Relaxed structures: Ti2Al3C4

In Ti2Al3C4, every Ti atom was replaced by Zr, Hf or Ta. Each began in the structure of Ti2Al3C4, and the atoms and the lattice relaxed within its symmetry.

Hf2Al3C4 (P63/mmc), relaxed in PBE (Quantum ESPRESSO):
{"group": "P6_3/mmc", "cell": {"a": 3.337, "c": 22.172}, "sites": [["Al", "2d", "1/3", "2/3", 0.75], ["Al", "4e", 0, 0, 0.1585], ["C", "2a", 0, 0, 0], ["C", "2b", 0, 0, 0.25], ["C", "4f", "1/3", "2/3", 0.6268], ["Hf", "4f", "1/3", "2/3", 0.0577]]}

Hf2Al3C4 (P63/mmc), held on the lattice of Ti2Al3C4, relaxed in PBE (Quantum ESPRESSO):
{"group": "P6_3/mmc", "cell": {"a": 3.254, "c": 21.35}, "sites": [["Al", "2d", "1/3", "2/3", 0.75], ["Al", "4e", 0, 0, 0.1591], ["C", "2a", 0, 0, 0], ["C", "2b", 0, 0, 0.25], ["C", "4f", "1/3", "2/3", 0.6277], ["Hf", "4f", "1/3", "2/3", 0.0586]]}
